Relaxed structures: Ti3Nb

In Ti3Nb, every Nb atom was replaced by Mo, Hf or W. Each began in the structure of Ti3Nb, and the atoms and the lattice relaxed within its symmetry.

Ti3Nb (Amm2), relaxed in r2SCAN (our DFT code):
{"group": "Amm2", "cell": {"a": 9.221, "b": 3.132, "c": 4.827}, "sites": [["Nb", "2b", 0.5, 0, 0.0748], ["Ti", "2a", 0, 0, 0.993], ["Ti", "4c", 0.248, 0, 0.6103]]}

Ti3Nb (Amm2), relaxed in PBEsol (our DFT code):
{"group": "Amm2", "cell": {"a": 8.95, "b": 3.204, "c": 4.684}, "sites": [["Nb", "2b", 0.5, 0, 0.0789], ["Ti", "2a", 0, 0, 0.002], ["Ti", "4c", 0.2481, 0, 0.6037]]}

Ti3Nb (Amm2), relaxed in OFR2 (VASP):
{"group": "Amm2", "cell": {"a": 9.169, "b": 3.108, "c": 4.8}, "sites": [["Nb", "2b", 0.5, 0, 0.0806], ["Ti", "2a", 0, 0, 0.9896], ["Ti", "4c", 0.2485, 0, 0.6091]]}

Ti3Mo (Amm2), relaxed in PBEsol (our DFT code):
{"group": "Amm2", "cell": {"a": 8.672, "b": 3.086, "c": 4.82}, "sites": [["Mo", "2b", 0.5, 0, 0.0974], ["Ti", "2a", 0, 0, 0.9884], ["Ti", "4c", 0.2636, 0, 0.6013]]}

Ti3Mo (Amm2), relaxed in OFR2 (VASP):
{"group": "Amm2", "cell": {"a": 8.736, "b": 3.089, "c": 4.856}, "sites": [["Mo", "2b", 0.5, 0, 0.0992], ["Ti", "2a", 0, 0, 0.9833], ["Ti", "4c", 0.2641, 0, 0.603]]}

Ti3Hf (Amm2), relaxed in r2SCAN (our DFT code):
{"group": "Amm2", "cell": {"a": 9.444, "b": 3.018, "c": 5.228}, "sites": [["Hf", "2b", 0.5, 0, 0.9891], ["Ti", "2a", 0, 0, 0.9884], ["Ti", "4c", 0.2396, 0, 0.6554]]}

Ti3Hf (started in Amm2), relaxed in PBEsol (our DFT code) (doubtful: it relaxed to a cell whose proportions differ from the given one's by over 8%):
{"group": "P-6m2", "cell": {"a": 2.981, "c": 9.36}, "sites": [["Hf", "1f", "2/3", "1/3", 0.5], ["Ti", "1e", "2/3", "1/3", 0], ["Ti", "2h", "1/3", "2/3", 0.2391]]}

Ti3Hf (Amm2), relaxed in OFR2 (VASP):
{"group": "Amm2", "cell": {"a": 9.41, "b": 2.993, "c": 5.183}, "sites": [["Hf", "2b", 0.5, 0, 0.9889], ["Ti", "2a", 0, 0, 0.9888], ["Ti", "4c", 0.24, 0, 0.6554]]}

Ti3W (Amm2), relaxed in r2SCAN (our DFT code):
{"group": "Amm2", "cell": {"a": 9.088, "b": 3.115, "c": 4.701}, "sites": [["Ti", "2a", 0, 0, 0.994], ["Ti", "4c", 0.2579, 0, 0.5992], ["W", "2b", 0.5, 0, 0.0959]]}

Ti3W (Amm2), relaxed in PBEsol (our DFT code):
{"group": "Amm2", "cell": {"a": 9.008, "b": 3.086, "c": 4.652}, "sites": [["Ti", "2a", 0, 0, 0.9945], ["Ti", "4c", 0.2573, 0, 0.5993], ["W", "2b", 0.5, 0, 0.0954]]}

Ti3W (Amm2), relaxed in OFR2 (VASP):
{"group": "Amm2", "cell": {"a": 9.038, "b": 3.094, "c": 4.689}, "sites": [["Ti", "2a", 0, 0, 0.9909], ["Ti", "4c", 0.2578, 0, 0.6002], ["W", "2b", 0.5, 0, 0.0971]]}

Ti3Hf (Amm2), held on the lattice of Ti3Nb, relaxed in r2SCAN (our DFT code):
{"group": "Amm2", "cell": {"a": 9.21, "b": 3.136, "c": 4.826}, "sites": [["Hf", "2b", 0.5, 0, 0.0059], ["Ti", "2a", 0, 0, 0.0102], ["Ti", "4c", 0.2384, 0, 0.6362]]}

Ti3Hf (Amm2), held on the lattice of Ti3Nb, relaxed in PBEsol (our DFT code):
{"group": "Amm2", "cell": {"a": 8.95, "b": 3.204, "c": 4.684}, "sites": [["Hf", "2b", 0.5, 0, 0.013], ["Ti", "2a", 0, 0, 0.0191], ["Ti", "4c", 0.2377, 0, 0.6281]]}

Ti3Hf (Amm2), held on the lattice of Ti3Nb, relaxed in OFR2 (VASP):
{"group": "Amm2", "cell": {"a": 9.171, "b": 3.107, "c": 4.801}, "sites": [["Hf", "2b", 0.5, 0, 0.0051], ["Ti", "2a", 0, 0, 0.009], ["Ti", "4c", 0.239, 0, 0.6372]]}
